Relaxed structures: InAlAsSb

In InAlAsSb, one As atom in 8 (next to 1 Al and 3 In) was replaced by Si or Sn. All runs used one cell of 32 atoms, in which the atoms and the lattice relaxed.

InAlAsSb (P3m1), relaxed in SOGGA (VASP):
{"group": "P3m1", "cell": {"a": 4.298, "c": 14.153}, "sites": [["Al", "1a", 0, 0, 0.7565], ["Al", "1c", "2/3", "1/3", 0.9789], ["As", "1a", 0, 0, 0.5822], ["As", "1c", "2/3", "1/3", 0.8043], ["In", "1a", 0, 0, 0.2413], ["In", "1c", "2/3", "1/3", 0.5202], ["Sb", "1a", 0, 0, 0.0442], ["Sb", "1c", "2/3", "1/3", 0.3221]]}

InAlAsSb (P3m1), relaxed in r2SCAN+rVV10+SOC (our DFT code):
{"group": "P3m1", "cell": {"a": 4.302, "c": 14.223}, "sites": [["Al", "1a", 0, 0, 0.7557], ["Al", "1c", "2/3", "1/3", 0.9791], ["As", "1a", 0, 0, 0.5826], ["As", "1c", "2/3", "1/3", 0.8052], ["In", "1a", 0, 0, 0.2411], ["In", "1c", "2/3", "1/3", 0.5198], ["Sb", "1a", 0, 0, 0.0442], ["Sb", "1c", "2/3", "1/3", 0.3222]]}

InAlAsSb (P3m1), relaxed in HSE06 (our DFT code):
{"group": "P3m1", "cell": {"a": 4.319, "c": 14.242}, "sites": [["Al", "1a", 0, 0, 0.7554], ["Al", "1c", "2/3", "1/3", 0.9798], ["As", "1a", 0, 0, 0.582], ["As", "1c", "2/3", "1/3", 0.8055], ["In", "1a", 0, 0, 0.2419], ["In", "1c", "2/3", "1/3", 0.5194], ["Sb", "1a", 0, 0, 0.0443], ["Sb", "1c", "2/3", "1/3", 0.3215]]}

Si substituting for As (next to 1 Al and 3 In) in InAlAsSb (P3m1), 1 in 8, relaxed in r2SCAN (our DFT code):
{"group": "P3m1", "cell": {"a": 8.6, "c": 14.35}, "sites": [["Al", "1a", 0, 0, 0.976], ["Al", "1c", "2/3", "1/3", 0.7534], ["Al", "3d", 0.0006, 0.5003, 0.9778], ["Al", "3d", 0.1674, 0.3349, 0.7537], ["As", "1a", 0, 0, 0.8038], ["As", "3d", 0.0009, 0.5004, 0.8061], ["As", "3d", 0.1688, 0.3377, 0.5817], ["In", "1a", 0, 0, 0.5262], ["In", "1c", "2/3", "1/3", 0.2396], ["In", "3d", 0.1658, 0.3316, 0.2385], ["In", "3d", 0.5058, 0.0116, 0.5234], ["Sb", "1a", 0, 0, 0.326], ["Sb", "1c", "2/3", "1/3", 0.0439], ["Sb", "3d", 0.0023, 0.5011, 0.3241], ["Sb", "3d", 0.1661, 0.3323, 0.0434], ["Si", "1c", "2/3", "1/3", 0.5841]]}

Si substituting for As (next to 1 Al and 3 In) in InAlAsSb (P3m1), 1 in 8, relaxed in PBEsol (our DFT code):
{"group": "P3m1", "cell": {"a": 8.57, "c": 14.28}, "sites": [["Al", "1a", 0, 0, 0.9758], ["Al", "1c", "2/3", "1/3", 0.7539], ["Al", "3d", 0.0006, 0.5003, 0.978], ["Al", "3d", 0.1675, 0.335, 0.754], ["As", "1a", 0, 0, 0.8029], ["As", "3d", 0.0007, 0.5004, 0.8056], ["As", "3d", 0.1691, 0.3382, 0.5811], ["In", "1a", 0, 0, 0.5266], ["In", "1c", "2/3", "1/3", 0.2399], ["In", "3d", 0.1656, 0.3311, 0.2386], ["In", "3d", 0.5059, 0.0118, 0.5231], ["Sb", "1a", 0, 0, 0.3267], ["Sb", "1c", "2/3", "1/3", 0.0443], ["Sb", "3d", 0.0025, 0.5013, 0.3243], ["Sb", "3d", 0.166, 0.3321, 0.0437], ["Si", "1c", "2/3", "1/3", 0.584]]}

Si substituting for As (next to 1 Al and 3 In) in InAlAsSb (P3m1), 1 in 8, relaxed in SOGGA (VASP):
{"group": "P3m1", "cell": {"a": 8.547, "c": 14.241}, "sites": [["Al", "1a", 0, 0, 0.9753], ["Al", "1c", "2/3", "1/3", 0.7539], ["Al", "3d", 0.0005, 0.5003, 0.9778], ["Al", "3d", 0.1676, 0.3351, 0.754], ["As", "1a", 0, 0, 0.8022], ["As", "3d", 0.0006, 0.5003, 0.8052], ["As", "3d", 0.1692, 0.3385, 0.5808], ["In", "1a", 0, 0, 0.527], ["In", "1c", "2/3", "1/3", 0.2403], ["In", "3d", 0.1654, 0.3307, 0.2387], ["In", "3d", 0.5059, 0.0119, 0.5231], ["Sb", "1a", 0, 0, 0.3273], ["Sb", "1c", "2/3", "1/3", 0.0447], ["Sb", "3d", 0.0028, 0.5014, 0.3245], ["Sb", "3d", 0.166, 0.3319, 0.044], ["Si", "1c", "2/3", "1/3", 0.5838]]}

Si substituting for As (next to 1 Al and 3 In) in InAlAsSb (P3m1), 1 in 8, relaxed in r2SCAN+rVV10+SOC (our DFT code):
{"group": "P3m1", "cell": {"a": 8.564, "c": 14.296}, "sites": [["Al", "1a", 0, 0, 0.9759], ["Al", "1c", "2/3", "1/3", 0.7534], ["Al", "3d", 0.0005, 0.5003, 0.9779], ["Al", "3d", 0.1675, 0.335, 0.7536], ["As", "1a", 0, 0, 0.8035], ["As", "3d", 0.0008, 0.5004, 0.806], ["As", "3d", 0.169, 0.3379, 0.5814], ["In", "1a", 0, 0, 0.5261], ["In", "1c", "2/3", "1/3", 0.2399], ["In", "3d", 0.1657, 0.3313, 0.2386], ["In", "3d", 0.5058, 0.0115, 0.523], ["Sb", "1a", 0, 0, 0.3265], ["Sb", "1c", "2/3", "1/3", 0.0443], ["Sb", "3d", 0.0024, 0.5012, 0.3242], ["Sb", "3d", 0.1661, 0.3322, 0.0438], ["Si", "1c", "2/3", "1/3", 0.5839]]}

Si substituting for As (next to 1 Al and 3 In) in InAlAsSb (P3m1), 1 in 8, relaxed in HSE06 (our DFT code):
{"group": "P3m1", "cell": {"a": 8.592, "c": 14.347}, "sites": [["Al", "1a", 0, 0, 0.9761], ["Al", "1c", "2/3", "1/3", 0.7533], ["Al", "3d", 0.0005, 0.5003, 0.9779], ["Al", "3d", 0.1675, 0.335, 0.7539], ["As", "1a", 0, 0, 0.8038], ["As", "3d", 0.0007, 0.5003, 0.8061], ["As", "3d", 0.1689, 0.3377, 0.5814], ["In", "1a", 0, 0, 0.5265], ["In", "1c", "2/3", "1/3", 0.2392], ["In", "3d", 0.1658, 0.3317, 0.2382], ["In", "3d", 0.5057, 0.0114, 0.5238], ["Sb", "1a", 0, 0, 0.3261], ["Sb", "1c", "2/3", "1/3", 0.0437], ["Sb", "3d", 0.0022, 0.5011, 0.3242], ["Sb", "3d", 0.1662, 0.3323, 0.0434], ["Si", "1c", "2/3", "1/3", 0.5838]]}

Sn substituting for As (next to 1 Al and 3 In) in InAlAsSb (P3m1), 1 in 8, relaxed in r2SCAN (our DFT code):
{"group": "P3m1", "cell": {"a": 8.653, "c": 14.415}, "sites": [["Al", "1a", 0, 0, 0.9751], ["Al", "1c", "2/3", "1/3", 0.765], ["Al", "3d", 0.0014, 0.5007, 0.9807], ["Al", "3d", 0.1678, 0.3356, 0.7549], ["As", "1a", 0, 0, 0.803], ["As", "3d", 0.0031, 0.5016, 0.8094], ["As", "3d", 0.1683, 0.3366, 0.5827], ["In", "1a", 0, 0, 0.525], ["In", "1c", "2/3", "1/3", 0.2424], ["In", "3d", 0.006, 0.503, 0.5158], ["In", "3d", 0.1638, 0.3276, 0.2377], ["Sb", "1a", 0, 0, 0.326], ["Sb", "1c", "2/3", "1/3", 0.0456], ["Sb", "3d", 0.0065, 0.5032, 0.3197], ["Sb", "3d", 0.1652, 0.3303, 0.0434], ["Sn", "1c", "2/3", "1/3", 0.5844]]}

Sn substituting for As (next to 1 Al and 3 In) in InAlAsSb (P3m1), 1 in 8, relaxed in PBEsol (our DFT code):
{"group": "P3m1", "cell": {"a": 8.624, "c": 14.351}, "sites": [["Al", "1a", 0, 0, 0.9743], ["Al", "1c", "2/3", "1/3", 0.7668], ["Al", "3d", 0.0014, 0.5007, 0.9808], ["Al", "3d", 0.1678, 0.3357, 0.7557], ["As", "1a", 0, 0, 0.8017], ["As", "3d", 0.0032, 0.5016, 0.8089], ["As", "3d", 0.1686, 0.3371, 0.5824], ["In", "1a", 0, 0, 0.526], ["In", "1c", "2/3", "1/3", 0.2425], ["In", "3d", 0.0059, 0.503, 0.5154], ["In", "3d", 0.1631, 0.3262, 0.2373], ["Sb", "1a", 0, 0, 0.3271], ["Sb", "1c", "2/3", "1/3", 0.0458], ["Sb", "3d", 0.0073, 0.5036, 0.3195], ["Sb", "3d", 0.1649, 0.3298, 0.0432], ["Sn", "1c", "2/3", "1/3", 0.5852]]}

Sn substituting for As (next to 1 Al and 3 In) in InAlAsSb (P3m1), 1 in 8, relaxed in SOGGA (VASP):
{"group": "P3m1", "cell": {"a": 8.601, "c": 14.308}, "sites": [["Al", "1a", 0, 0, 0.9736], ["Al", "1c", "2/3", "1/3", 0.7668], ["Al", "3d", 0.0013, 0.5007, 0.9807], ["Al", "3d", 0.1679, 0.3359, 0.7556], ["As", "1a", 0, 0, 0.8009], ["As", "3d", 0.0032, 0.5016, 0.8086], ["As", "3d", 0.1687, 0.3374, 0.5822], ["In", "1a", 0, 0, 0.5266], ["In", "1c", "2/3", "1/3", 0.243], ["In", "3d", 0.0058, 0.5029, 0.5153], ["In", "3d", 0.1628, 0.3257, 0.2374], ["Sb", "1a", 0, 0, 0.3279], ["Sb", "1c", "2/3", "1/3", 0.0464], ["Sb", "3d", 0.0077, 0.5038, 0.3196], ["Sb", "3d", 0.1648, 0.3295, 0.0435], ["Sn", "1c", "2/3", "1/3", 0.5852]]}

Sn substituting for As (next to 1 Al and 3 In) in InAlAsSb (P3m1), 1 in 8, relaxed in r2SCAN+rVV10+SOC (our DFT code):
{"group": "P3m1", "cell": {"a": 8.613, "c": 14.365}, "sites": [["Al", "1a", 0, 0, 0.975], ["Al", "1c", "2/3", "1/3", 0.7651], ["Al", "3d", 0.0013, 0.5007, 0.9808], ["Al", "3d", 0.1678, 0.3356, 0.7549], ["As", "1a", 0, 0, 0.8027], ["As", "3d", 0.0031, 0.5015, 0.8093], ["As", "3d", 0.1684, 0.3368, 0.5825], ["In", "1a", 0, 0, 0.5251], ["In", "1c", "2/3", "1/3", 0.2426], ["In", "3d", 0.0059, 0.503, 0.5155], ["In", "3d", 0.1637, 0.3274, 0.2377], ["Sb", "1a", 0, 0, 0.3266], ["Sb", "1c", "2/3", "1/3", 0.0461], ["Sb", "3d", 0.0062, 0.5031, 0.3195], ["Sb", "3d", 0.1651, 0.3303, 0.0437], ["Sn", "1c", "2/3", "1/3", 0.5844]]}

Sn substituting for As (next to 1 Al and 3 In) in InAlAsSb (P3m1), 1 in 8, relaxed in HSE06 (our DFT code):
{"group": "P3m1", "cell": {"a": 8.647, "c": 14.405}, "sites": [["Al", "1a", 0, 0, 0.9754], ["Al", "1c", "2/3", "1/3", 0.7652], ["Al", "3d", 0.0014, 0.5007, 0.981], ["Al", "3d", 0.1678, 0.3357, 0.7552], ["As", "1a", 0, 0, 0.8031], ["As", "3d", 0.003, 0.5015, 0.8094], ["As", "3d", 0.1683, 0.3365, 0.5823], ["In", "1a", 0, 0, 0.5248], ["In", "1c", "2/3", "1/3", 0.2423], ["In", "3d", 0.0062, 0.5031, 0.5156], ["In", "3d", 0.1638, 0.3277, 0.2377], ["Sb", "1a", 0, 0, 0.3258], ["Sb", "1c", "2/3", "1/3", 0.0456], ["Sb", "3d", 0.0064, 0.5032, 0.3196], ["Sb", "3d", 0.1652, 0.3304, 0.0435], ["Sn", "1c", "2/3", "1/3", 0.5843]]}
